Orthorhombic Lu2NiIrAl4 from first principles

Lu2NiIrAl4 was derived from LuNiAl2 (Cmcm) by making a 1 + 1 superlattice of Ni and Ir (001) planes.

Method
The geometry is from r2SCAN (VASP, 500 eV cutoff) under symmetry constraints. Values from PBEsol (VASP) and the machine-learned potential MACE-MPA-0 follow a separate relaxation.

Computing times, on virtual CPUs of a shared Intel Xeon server
Method | k-points | One run
r2SCAN (VASP) | 9×9×5 | not given
r2SCAN (GPAW) | 9×9×5 | 5.6 min on 8 CPUs
PBEsol (VASP) | 9×9×5 | not given
MACE-MPA-0 | n/a | under 1 s on 1 CPU
PBEsol+DMFT (w2dynamics) | 10×10×6 | not given
One run is the wall time to compute the 8-atom cell from scratch, at fixed geometry with those k-points, plus any analysis of its bands, orbitals and charges, which differs between methods. DMFT's k-points and times are for primitive cells, which can have fewer atoms, and one run covers its bands and all the iterations of its loop.

The properties listed below are for a state with no moment on Ni. The density of states is a broadened average over interpolated bands, and can be 20% or more from the value at the Fermi level itself.

Structure
{"space_group": "Amm2 (No. 38)", "abc_angstrom": [6.938, 4.07, 9.923], "angles": [90, 90, 90], "sites": [["Al", "4c", 0.2966, 0, 0.3466], ["Al", "4c", 0.1892, 0, 0.6514], ["Ir", "2b", 0.5, 0, 0.786], ["Ni", "2a", 0, 0, 0.2137], ["Lu", "2b", 0.5, 0, 0.0676], ["Lu", "2a", 0, 0, 0.9366]]}

Properties
Method | Formation energy (eV/atom) | Volume per atom (Å³) | Bulk modulus (GPa) | Density of states within 0.4 eV of E_F (states/eV per atom)
r2SCAN | −0.814 | 17.51 | n/a | 0.45
PBEsol | −0.741 | 17.25 | n/a | 0.50
MACE-MPA-0 | −0.768 | 17.59 | 106 | n/a

It has no band gap in r2SCAN. Dynamical mean-field theory (PBEsol+DMFT in w2dynamics; U = 8.5 eV and J = 0.93 eV on Ni d; no 4f states) describes the paramagnet at 600 K. Such results depend on U and J. The paramagnet is a Fermi liquid. It has a mass enhancement of 1.0 and no large unscreened d moment.

Stability
At 0 K, MACE-MPA-0 finds no imaginary vibration in a supercell of 32 atoms.